Relaxed structures: BaBe3O4

In BaBe3O4, every Ba atom was replaced by Ca or Pb. Each began in the structure of BaBe3O4, and the atoms and the lattice relaxed within its symmetry.

PbBe3O4 (P-62c), held on the lattice of BaBe3O4, relaxed in PBE:
{"group": "P-62c", "cell": {"a": 4.683, "c": 9.274}, "sites": [["Be", "2a", 0, 0, 0], ["Be", "4f", "1/3", "2/3", 0.5694], ["O", "2d", "1/3", "2/3", 0.75], ["O", "6g", 0, 0.6665, 0], ["Pb", "2c", "1/3", "2/3", 0.25]]}
